Relaxed structures: V3Ru2Fe2

Films of V3Ru2Fe2 with (0001) faces were cut to different thicknesses. Each has the bulk's composition, and bare surfaces. Indices refer to the conventional cell of the ordered crystal (R-3m). The in-plane lattice was held at the bulk's, and all atoms relaxed.

V3Ru2Fe2 (R-3m), spin-polarized, relaxed in PBEsol:
{"group": "R-3m", "cell": {"a": 4.107, "c": 17.725}, "sites": [["Fe", "6c", 0, 0, 0.1378], ["Ru", "6c", 0, 0, 0.2867], ["V", "3a", 0, 0, 0], ["V", "6c", 0, 0, 0.4339]]}

V3Ru2Fe2 (R-3m), spin-polarized, relaxed in r2SCAN+rVV10 (doubtful):
{"group": "R-3m", "cell": {"a": 4.149, "c": 18.049}, "sites": [["Fe", "6c", 0, 0, 0.1422], ["Ru", "6c", 0, 0, 0.2866], ["V", "3a", 0, 0, 0], ["V", "6c", 0, 0, 0.4308]]}

The (0001) surface of V3Ru2Fe2 (R-3m), 5.9 Å film, spin-polarized, relaxed in r2SCAN (doubtful):
7
Lattice="4.1609 0 0 -2.0805 3.6035 0 0 0 17.8856" pbc="T T F"
Fe 2.08 1.201 6.554
V 0 2.402 7.271
Ru 0 0 7.982
V 2.08 1.201 8.943
Ru 0 2.402 9.903
V 0 0 10.614
Fe 2.08 1.201 11.332

The (0001) surface of V3Ru2Fe2 (R-3m), 5.9 Å film, spin-polarized, relaxed in PBEsol (doubtful):
7
Lattice="4.1075 0 0 -2.0537 3.5572 0 0 0 17.8856" pbc="T T F"
Fe 2.054 1.186 6.663
V 0 2.371 7.262
Ru 0 0 8.011
V 2.054 1.186 8.943
Ru 0 2.371 9.875
V 0 0 10.623
Fe 2.054 1.186 11.222

The (0001) surface of V3Ru2Fe2 (R-3m), 5.9 Å film, spin-polarized, relaxed in r2SCAN+rVV10 (doubtful):
7
Lattice="4.1487 0 0 -2.0743 3.5928 0 0 0 17.8856" pbc="T T F"
Fe 2.074 1.198 6.55
V 0 2.395 7.273
Ru 0 0 7.985
V 2.074 1.198 8.943
Ru 0 2.395 9.901
V 0 0 10.613
Fe 2.074 1.198 11.336

The (0001) surface of V3Ru2Fe2 (R-3m), 11.8 Å film, spin-polarized, relaxed in r2SCAN (doubtful):
14
Lattice="4.1609 0 0 -2.0805 3.6035 0 0 0 23.7939" pbc="T T F"
Fe 2.08 1.201 6.466
V 0 2.402 7.144
Ru 0 0 7.955
V 2.08 1.201 8.834
Ru 0 2.402 9.752
V 0 0 10.635
Fe 2.08 1.201 11.469
Fe 0 2.402 12.325
V 0 0 13.159
Ru 2.08 1.201 14.042
V 0 2.402 14.96
Ru 0 0 15.839
V 2.08 1.201 16.65
Fe 0 2.402 17.328

The (0001) surface of V3Ru2Fe2 (R-3m), 11.8 Å film, spin-polarized, relaxed in PBEsol (doubtful):
14
Lattice="4.1075 0 0 -2.0537 3.5572 0 0 0 23.7939" pbc="T T F"
Fe 2.054 1.186 6.722
V 0 2.371 7.173
Ru 0 0 8.011
V 2.054 1.186 8.88
Ru 0 2.371 9.75
V 0 0 10.68
Fe 2.054 1.186 11.431
Fe 0 2.371 12.362
V 0 0 13.114
Ru 2.054 1.186 14.044
V 0 2.371 14.913
Ru 0 0 15.783
V 2.054 1.186 16.62
Fe 0 2.371 17.072

The (0001) surface of V3Ru2Fe2 (R-3m), 11.8 Å film, spin-polarized, relaxed in r2SCAN+rVV10 (doubtful):
14
Lattice="4.1487 0 0 -2.0743 3.5928 0 0 0 23.7939" pbc="T T F"
Fe 2.074 1.198 6.474
V 0 2.395 7.153
Ru 0 0 7.968
V 2.074 1.198 8.843
Ru 0 2.395 9.759
V 0 0 10.639
Fe 2.074 1.198 11.47
Fe 0 2.395 12.324
V 0 0 13.155
Ru 2.074 1.198 14.035
V 0 2.395 14.951
Ru 0 0 15.826
V 2.074 1.198 16.641
Fe 0 2.395 17.32

The (0001) surface of V3Ru2Fe2 (R-3m), 17.7 Å film, spin-polarized, relaxed in r2SCAN (doubtful):
21
Lattice="4.1609 0 0 -2.0805 3.6035 0 0 0 29.7022" pbc="T T F"
Fe 2.08 1.201 6.396
V 0 2.402 7.074
Ru 0 0 7.882
V 2.08 1.201 8.762
Ru 0 2.402 9.67
V 0 0 10.563
Fe 2.08 1.201 11.392
Fe 0 2.402 12.243
V 0 0 13.091
Ru 2.08 1.201 13.985
V 0 2.402 14.851
Ru 0 0 15.717
V 2.08 1.201 16.611
Fe 0 2.402 17.46
Fe 0 0 18.31
V 2.08 1.201 19.139
Ru 0 2.402 20.032
V 0 0 20.94
Ru 2.08 1.201 21.821
V 0 2.402 22.628
Fe 0 0 23.307

The (0001) surface of V3Ru2Fe2 (R-3m), 17.7 Å film, spin-polarized, relaxed in PBEsol:
21
Lattice="4.1075 0 0 -2.0537 3.5572 0 0 0 29.7022" pbc="T T F"
Fe 2.054 1.186 6.723
V 0 2.371 7.175
Ru 0 0 8.006
V 2.054 1.186 8.877
Ru 0 2.371 9.738
V 0 0 10.684
Fe 2.054 1.186 11.425
Fe 0 2.371 12.38
V 0 0 13.066
Ru 2.054 1.186 14.025
V 0 2.371 14.851
Ru 0 0 15.677
V 2.054 1.186 16.636
Fe 0 2.371 17.322
Fe 0 0 18.277
V 2.054 1.186 19.018
Ru 0 2.371 19.964
V 0 0 20.825
Ru 2.054 1.186 21.696
V 0 2.371 22.527
Fe 0 0 22.979

The (0001) surface of V3Ru2Fe2 (R-3m), 17.7 Å film, spin-polarized, relaxed in r2SCAN+rVV10 (doubtful):
21
Lattice="4.1487 0 0 -2.0743 3.5928 0 0 0 29.7022" pbc="T T F"
Fe 2.074 1.198 6.414
V 0 2.395 7.093
Ru 0 0 7.905
V 2.074 1.198 8.781
Ru 0 2.395 9.688
V 0 0 10.578
Fe 2.074 1.198 11.403
Fe 0 2.395 12.254
V 0 0 13.094
Ru 2.074 1.198 13.989
V 0 2.395 14.851
Ru 0 0 15.713
V 2.074 1.198 16.608
Fe 0 2.395 17.449
Fe 0 0 18.299
V 2.074 1.198 19.124
Ru 0 2.395 20.015
V 0 0 20.921
Ru 2.074 1.198 21.798
V 0 2.395 22.609
Fe 0 0 23.288
